Relaxed structures: Rb2LiGaF6

In Rb2LiGaF6, every Ga atom was replaced by Al, Sc, Y or In. Each began in the structure of Rb2LiGaF6, and the atoms and the lattice relaxed within its symmetry.

Rb2LiGaF6 (Fm-3m), relaxed in N12 (VASP):
{"group": "Fm-3m", "cell": {"a": 8.146}, "sites": [["F", "24e", 0, 0, 0.2656], ["Ga", "4b", 0, 0, 0.5], ["Li", "4a", 0, 0, 0], ["Rb", "8c", 0.25, 0.25, 0.25]]}

Rb2LiAlF6 (Fm-3m), unstable to distortion according to a learned potential, relaxed in r2SCAN (our DFT code):
{"group": "Fm-3m", "cell": {"a": 8.074}, "sites": [["Al", "4b", 0, 0, 0.5], ["F", "24e", 0, 0, 0.2729], ["Li", "4a", 0, 0, 0], ["Rb", "8c", 0.25, 0.25, 0.25]]}

Rb2LiAlF6 (Fm-3m), unstable to distortion according to a learned potential, relaxed in N12 (VASP):
{"group": "Fm-3m", "cell": {"a": 8.047}, "sites": [["Al", "4b", 0, 0, 0.5], ["F", "24e", 0, 0, 0.2736], ["Li", "4a", 0, 0, 0], ["Rb", "8c", 0.25, 0.25, 0.25]]}

Rb2LiAlF6 (Fm-3m), unstable to distortion according to a learned potential, relaxed in LDA (SIESTA):
{"group": "Fm-3m", "cell": {"a": 7.859}, "sites": [["Al", "4b", 0, 0, 0.5], ["F", "24e", 0, 0, 0.2681], ["Li", "4a", 0, 0, 0], ["Rb", "8c", 0.25, 0.25, 0.25]]}

Rb2LiScF6 (Fm-3m), relaxed in r2SCAN (our DFT code):
{"group": "Fm-3m", "cell": {"a": 8.307}, "sites": [["F", "24e", 0, 0, 0.2562], ["Li", "4a", 0, 0, 0], ["Rb", "8c", 0.25, 0.25, 0.25], ["Sc", "4b", 0, 0, 0.5]]}

Rb2LiScF6 (Fm-3m), relaxed in N12 (VASP):
{"group": "Fm-3m", "cell": {"a": 8.291}, "sites": [["F", "24e", 0, 0, 0.2574], ["Li", "4a", 0, 0, 0], ["Rb", "8c", 0.25, 0.25, 0.25], ["Sc", "4b", 0, 0, 0.5]]}

Rb2LiScF6 (Fm-3m), relaxed in LDA (SIESTA):
{"group": "Fm-3m", "cell": {"a": 8.086}, "sites": [["F", "24e", 0, 0, 0.253], ["Li", "4a", 0, 0, 0], ["Rb", "8c", 0.25, 0.25, 0.25], ["Sc", "4b", 0, 0, 0.5]]}

Rb2LiYF6 (Fm-3m), relaxed in r2SCAN (our DFT code):
{"group": "Fm-3m", "cell": {"a": 8.527}, "sites": [["F", "24e", 0, 0, 0.2459], ["Li", "4a", 0, 0, 0], ["Rb", "8c", 0.25, 0.25, 0.25], ["Y", "4b", 0, 0, 0.5]]}

Rb2LiYF6 (Fm-3m), relaxed in N12 (VASP):
{"group": "Fm-3m", "cell": {"a": 8.514}, "sites": [["F", "24e", 0, 0, 0.2477], ["Li", "4a", 0, 0, 0], ["Rb", "8c", 0.25, 0.25, 0.25], ["Y", "4b", 0, 0, 0.5]]}

Rb2LiInF6 (Fm-3m), relaxed in N12 (VASP):
{"group": "Fm-3m", "cell": {"a": 8.38}, "sites": [["F", "24e", 0, 0, 0.252], ["In", "4b", 0, 0, 0.5], ["Li", "4a", 0, 0, 0], ["Rb", "8c", 0.25, 0.25, 0.25]]}

Rb2LiScF6 (Fm-3m), held on the lattice of Rb2LiGaF6, relaxed in r2SCAN (our DFT code):
{"group": "Fm-3m", "cell": {"a": 8.155}, "sites": [["F", "24e", 0, 0, 0.2531], ["Li", "4a", 0, 0, 0], ["Rb", "8c", 0.25, 0.25, 0.25], ["Sc", "4b", 0, 0, 0.5]]}

Rb2LiScF6 (Fm-3m), held on the lattice of Rb2LiGaF6, relaxed in PBEsol (our DFT code):
{"group": "Fm-3m", "cell": {"a": 8.156}, "sites": [["F", "24e", 0, 0, 0.2538], ["Li", "4a", 0, 0, 0], ["Rb", "8c", 0.25, 0.25, 0.25], ["Sc", "4b", 0, 0, 0.5]]}

Rb2LiScF6 (Fm-3m), held on the lattice of Rb2LiGaF6, relaxed in N12 (VASP):
{"group": "Fm-3m", "cell": {"a": 8.146}, "sites": [["F", "24e", 0, 0, 0.2545], ["Li", "4a", 0, 0, 0], ["Rb", "8c", 0.25, 0.25, 0.25], ["Sc", "4b", 0, 0, 0.5]]}

Rb2LiScF6 (Fm-3m), held on the lattice of Rb2LiGaF6, relaxed in LDA (SIESTA):
{"group": "Fm-3m", "cell": {"a": 7.963}, "sites": [["F", "24e", 0, 0, 0.2506], ["Li", "4a", 0, 0, 0], ["Rb", "8c", 0.25, 0.25, 0.25], ["Sc", "4b", 0, 0, 0.5]]}
